Crystal record: Ag3Mn2FeO6 (P-3m1)

The starting structure is that of Cu3Fe2VO6 (P-3m1), with Fe replaced by Mn, Cu replaced by Ag, and V replaced by Fe.

Method
VASP relaxed the atoms and the lattice in PBE+U, with PBE PAW potentials (O, Mn_pv, Fe_pv, Ag), a 520 eV cutoff, Gaussian smearing of 0.05 eV, U = 3.9 eV on Mn d, U = 5.3 eV on Fe d and 9×9×1 k-points along the computed cell's own vectors. r2SCAN was run once at that geometry, with no U, from the same starting spins. The spins are collinear and spin–orbit coupling is left out, so no moment has an orbital part. An atom's moment is the part within a sphere round it, so the atoms' moments needn't add up to the cell's. In a test, such moments on V to Ni lay typically 0.2 to 0.4 μB from measured ordered moments. In a test, a search of spin orders like the one below ended with antiparallel spins for three in four known antiferromagnets, and with parallel ones for seven in eight ferromagnets.

Computing times, on virtual CPUs of a shared Intel Xeon server
Method | k-points | Work | Runs | Total CPU time
PBE+U (VASP) | 9×9×1 | 1 cell of 24 atoms, relaxed | 10 | 5.9 h
r2SCAN (VASP) | 9×9×1 | 1 cell of 24 atoms, fixed geometry | 1 | 78 min
A total includes any relaxation, mostly from another method's geometry, and further runs for band edges, spin states, other properties or references, whose cells and meshes can differ.

A machine-learned potential finds that the relaxed structure, once disturbed, distorts and gains about 15 meV per atom or more. In a metal, r2SCAN tends to overstate moments. The PBE+U formation energy is against the pure elements, each relaxed by the same method but with no U on Mn or Fe. It includes the fitted corrections of Wang et al. (2021) that the Materials Project uses: −0.687 eV for each O, −1.668 eV for each Mn and −2.256 eV for each Fe. In a test on known compounds, such values lay typically 0.05 eV per atom from measured enthalpies, and over 0.18 in one case of ten. It doesn't show whether the crystal is stable against other compounds.

Structure
The crystal is trigonal (P-3m1). Its 24-atom cell in extended XYZ format, in Å:
24
Lattice="3.1075 0 0 -1.5537 2.6912 0 0 0 37.3618" pbc="T T T"
O 1.554 0.897 13.464
O 0 1.794 1.02
O 0 0 7.248
O 0 0 11.433
O 1.554 0.897 17.661
O 0 1.794 5.217
O 1.554 0.897 32.145
O 0 1.794 19.701
O 0 0 25.929
O 0 0 30.114
O 1.554 0.897 36.342
O 0 1.794 23.898
Mn 1.554 0.897 6.229
Mn 0 1.794 12.452
Mn 1.554 0.897 24.91
Mn 0 1.794 31.133
Fe 0 0 0
Fe 0 0 18.681
Ag 0 0 9.34
Ag 1.554 0.897 15.56
Ag 0 1.794 3.12
Ag 0 0 28.021
Ag 1.554 0.897 34.241
Ag 0 1.794 21.801

Spin moments in μB, in the same order of atoms:
PBE+U: −0.12 0.25 −0.11 −0.11 −0.24 −0.12 0.12 −0.25 0.11 0.11 0.24 0.12 4.10 4.10 −4.10 −4.10 4.31 −4.31 −0.01 −0.02 0.02 0.01 0.02 −0.02
r2SCAN: −0.04 0.31 −0.03 −0.03 −0.31 −0.03 0.04 −0.31 0.03 0.03 0.31 0.03 3.88 3.88 −3.88 −3.88 4.15 −4.15 0.02 −0.01 0.04 −0.02 0.01 −0.04

Results
Net spin moment of the 24-atom cell: PBE+U gives 0.00 μB, r2SCAN gives 0.00 μB
Formation energy: PBE+U gives −1.342 eV/atom
Volume: PBE+U gives 13.02 Å³ per atom

In PBE+U the state given has antiparallel spins that cancel, and no gap or one of under 0.1 eV. Its spins started with sizes of 5 μB on Mn and 5 μB on Fe. The cell was doubled to hold this order. The crystal was first relaxed from a start with parallel spins, and two other patterns of signs were then tried at that geometry. The lower lay 2 meV per atom of Fe or Mn below the first state, so it was relaxed in its turn and is the one given. The first had parallel spins, with a net moment of 26.00 μB for this cell. So small a difference leaves the true order open. The relaxation kept the symmetry of the atoms and their starting spins. Any distortions of under 0.02 Å were then averaged out.